Relaxed structures: In3B2PAs4

Films of In3B2PAs4 were cut with (010) or (100) faces. Each has the bulk's composition, and bare surfaces. Indices refer to the conventional cell of the ordered crystal (Imm2). On the tetragonal axes of the simpler crystal in which P and As aren't told apart, (010) is of the type {100} and (100) is of the type {100}. The in-plane lattice was held at the bulk's, and all atoms relaxed.

The (010) surface of In3B2PAs4 (Imm2), 7.6 Å film, relaxed in r2SCAN:
40
Lattice="3.8096 0 0 0 29.2257 0 0 0 18.734" pbc="T T F"
As 1.905 15.245 6.014
As 1.905 7.757 6.154
As 1.905 21.037 6.345
As 1.905 26.691 6.283
In 0 13.616 6.537
In 0 19.366 6.735
P 1.905 2.404 6.768
In 0 25.134 7.004
B 0 7.127 7.059
B 0 1.721 7.503
B 1.905 16.131 7.919
In 1.905 9.696 7.952
As 0 11.482 7.969
P 0 17.215 7.992
B 1.905 21.803 8.298
As 0 22.975 8.453
In 1.905 4.137 8.619
As 0 5.945 8.718
In 1.905 27.798 8.667
As 0 0.363 9.03
As 1.905 14.975 9.704
As 1.905 20.558 10.016
In 0 13.185 10.067
In 0 18.75 10.115
As 1.905 8.362 10.281
B 0 7.19 10.436
P 1.905 2.602 10.742
B 0 1.519 10.815
In 0 24.309 10.782
As 1.905 26.095 10.765
B 1.905 16.334 11.231
In 1.905 10.521 11.73
B 1.905 21.74 11.675
In 1.905 4.753 11.999
P 0 17.017 11.966
In 1.905 28.229 12.197
As 0 6.424 12.389
As 0 12.079 12.451
As 0 22.369 12.58
As 0 0.633 12.72

The (010) surface of In3B2PAs4 (Imm2), 7.6 Å film, relaxed in PBEsol:
40
Lattice="3.7773 0 0 0 29.1159 0 0 0 18.734" pbc="T T F"
As 1.889 15.187 6.005
As 1.889 7.675 6.127
As 1.889 20.971 6.312
As 1.889 26.647 6.307
In 0 13.544 6.587
In 0 19.286 6.746
P 1.889 2.416 6.788
B 0 7.125 7.076
In 0 25.072 7.063
B 0 1.77 7.528
In 1.889 9.565 7.948
B 1.889 16.071 7.902
As 0 11.395 7.975
P 0 17.127 7.971
B 1.889 21.712 8.263
As 0 22.867 8.43
In 1.889 4.113 8.655
As 0 5.961 8.743
In 1.889 27.697 8.71
As 0 0.398 9.045
As 1.889 14.956 9.689
In 0 13.139 10.024
As 1.889 20.519 9.991
In 0 18.671 10.079
As 1.889 8.309 10.304
B 0 7.154 10.471
B 0 1.513 10.832
P 1.889 2.569 10.763
In 0 24.123 10.786
As 1.889 25.953 10.759
B 1.889 16.328 11.206
In 1.889 10.514 11.671
B 1.889 21.683 11.658
P 0 16.974 11.946
In 1.889 4.728 11.988
In 1.889 28.102 12.147
As 0 6.413 12.422
As 0 12.089 12.427
As 0 22.233 12.607
As 0 0.629 12.729

The (100) surface of In3B2PAs4 (Imm2), 7.6 Å film, relaxed in r2SCAN:
40
Lattice="29.2257 0 0 0 3.8399 0 0 0 18.666" pbc="T T F"
As 8.253 1.92 5.841
As 15.777 1.92 6.273
As 25.864 1.92 6.322
In 9.859 0 6.402
P 2.279 1.92 6.373
In 3.833 0 6.572
As 20.886 1.92 6.815
In 27.435 0 6.986
B 16.363 0 7.22
B 21.629 0 7.631
As 6.142 0 7.729
B 7.314 1.92 7.713
As 11.954 0 7.889
In 13.73 1.92 7.946
B 1.589 1.92 8.221
As 0.403 0 8.374
In 24.799 1.92 8.726
P 17.409 0 8.838
In 19.111 1.92 8.775
As 23.015 0 9.133
As 8.402 1.92 9.533
P 2.797 1.92 9.828
In 4.498 0 9.891
In 10.186 0 9.94
As 15.016 1.92 10.292
B 16.202 0 10.445
In 28.342 0 10.72
As 26.567 1.92 10.777
As 20.755 1.92 10.937
B 21.927 0 10.953
B 7.016 1.92 11.035
B 1.75 1.92 11.446
In 12.822 1.92 11.68
As 6.273 0 11.851
In 18.446 1.92 12.094
As 11.252 0 12.344
P 16.892 0 12.293
In 24.472 1.92 12.264
As 1.165 0 12.393
As 22.866 0 12.825

The (100) surface of In3B2PAs4 (Imm2), 7.6 Å film, relaxed in PBEsol:
40
Lattice="29.1159 0 0 0 3.8227 0 0 0 18.666" pbc="T T F"
As 8.224 1.911 5.839
P 2.263 1.911 6.35
As 15.765 1.911 6.26
As 25.726 1.911 6.349
In 9.844 0 6.45
In 3.818 0 6.583
As 20.772 1.911 6.848
In 27.311 0 7.045
B 16.288 0 7.235
As 6.138 0 7.703
B 21.493 0 7.664
B 7.291 1.911 7.701
As 11.95 0 7.9
In 13.759 1.911 7.955
B 1.591 1.911 8.194
As 0.43 0 8.349
In 19.022 1.911 8.823
In 24.705 1.911 8.764
P 17.314 0 8.859
As 22.897 0 9.146
As 8.34 1.911 9.52
In 4.465 0 9.843
P 2.756 1.911 9.807
In 10.147 0 9.902
As 14.988 1.911 10.317
B 16.149 0 10.472
In 28.317 0 10.711
As 26.508 1.911 10.766
B 21.848 0 10.965
B 6.935 1.911 11.002
As 20.696 1.911 10.963
B 1.73 1.911 11.431
In 12.753 1.911 11.621
As 6.214 0 11.818
In 18.376 1.911 12.083
In 24.402 1.911 12.216
As 11.168 0 12.317
P 16.821 0 12.316
As 1.207 0 12.406
As 22.781 0 12.827
